Monoclinic Li2CoS2O8 from first principles

The starting structure is Materials Project mp-1194281.

Method
VASP relaxed the atoms and the lattice in PBE+U, with PBE PAW potentials (Li_sv, O, S, Co), a 520 eV cutoff, Gaussian smearing of 0.05 eV, U = 3.32 eV on Co d and 5×3×3 k-points along the computed cell's own vectors. r2SCAN was run once at that geometry, with no U, from the same starting spins. The spins are collinear and spin–orbit coupling is left out, so no moment has an orbital part. An atom's moment is the part within a sphere round it, so the atoms' moments needn't add up to the cell's. In a test, such moments on V to Ni lay typically 0.2 to 0.4 μB from measured ordered moments. In a test, a search of spin orders like the one below ended with antiparallel spins for three in four known antiferromagnets, and with parallel ones for seven in eight ferromagnets.

Computing times, on virtual CPUs of a shared Intel Xeon server
Method | k-points | Work | Runs | Total CPU time
PBE+U (VASP) | 5×3×3 | 1 cell of 26 atoms, relaxed | 5 | 2.3 h
r2SCAN (VASP) | 5×3×3 | 1 cell of 26 atoms, fixed geometry | 1 | 2.1 h
A total includes any relaxation, mostly from another method's geometry, and further runs for band edges, spin states, other properties or references, whose cells and meshes can differ.

The PBE+U formation energy is against the pure elements, each relaxed by the same method but with no U on Co. It includes the fitted corrections of Wang et al. (2021) that the Materials Project uses: −0.687 eV for each O and −1.638 eV for each Co. In a test on known compounds, such values lay typically 0.05 eV per atom from measured enthalpies, and over 0.18 in one case of ten. It doesn't show whether the crystal is stable against other compounds.

Results
Net spin moment of the 26-atom cell: PBE+U gives 0.00 μB, r2SCAN gives 0.00 μB
Formation energy: PBE+U gives −2.061 eV/atom
Volume: PBE+U gives 12.00 Å³ per atom

In PBE+U the state given has antiparallel spins that cancel, and a gap at the computed k-points. Its spins started with sizes of 4 μB on Co. The crystal was first relaxed from a start with parallel spins, and one other pattern of signs was then tried at that geometry. That lay 4 meV per atom of Co below the first state, so it was relaxed in its turn and is the one given. The first had parallel spins, with a net moment of 6.00 μB for this cell. So small a difference leaves the true order open. The relaxation kept the symmetry of the atoms and their starting spins. Any distortions of under 0.02 Å were then averaged out.

Structure
The crystal is monoclinic (P21/c). Its 26-atom cell in JSON:
{"lattice_angstrom": [[5.0201, 0.0, 0.0204], [0.0, 8.1762, 0.0], [-4.6601, 0.0, 7.5834]], "species": ["Li", "Li", "Li", "Li", "O", "O", "O", "O", "O", "O", "O", "O", "O", "O", "O", "O", "O", "O", "O", "O", "S", "S", "S", "S", "Co", "Co"], "fractional": [[0.0115, 0.8639, 0.6012], [0.9885, 0.3639, 0.8988], [0.9885, 0.1361, 0.3988], [0.0115, 0.6361, 0.1012], [0.1816, 0.0805, 0.6508], [0.8184, 0.5805, 0.8492], [0.8184, 0.9195, 0.3492], [0.1816, 0.4195, 0.1508], [0.2012, 0.3642, 0.7439], [0.7988, 0.8642, 0.7561], [0.7988, 0.6358, 0.2561], [0.2012, 0.1358, 0.2439], [0.2743, 0.1481, 0.9426], [0.7257, 0.6481, 0.5574], [0.7257, 0.8519, 0.0574], [0.2743, 0.3519, 0.4426], [0.6763, 0.1971, 0.8739], [0.3237, 0.6971, 0.6261], [0.3237, 0.8029, 0.1261], [0.6763, 0.3029, 0.3739], [0.3319, 0.1951, 0.7997], [0.6681, 0.6951, 0.7003], [0.6681, 0.8049, 0.2003], [0.3319, 0.3049, 0.2997], [0.0, 0.5, 0.5], [0.0, 0.0, 0.0]]}

Spin moments in μB, in the same order of atoms:
PBE+U: 0.00 0.00 0.00 0.00 0.00 0.00 0.00 0.00 0.02 −0.02 0.02 −0.02 −0.02 0.02 −0.02 0.02 −0.02 0.02 −0.02 0.02 0.00 0.00 0.00 0.00 2.77 −2.77
r2SCAN: 0.00 0.00 0.00 0.00 0.00 0.00 0.00 0.00 0.02 −0.02 0.02 −0.02 −0.02 0.02 −0.02 0.02 −0.03 0.03 −0.03 0.03 0.00 0.00 0.00 0.00 2.74 −2.74

Experiment
The measured ordered moment of Co is 3.33 μB at 2 K (Reynaud et al., 2013; it includes the orbital moment), while PBE+U gives 2.77 μB.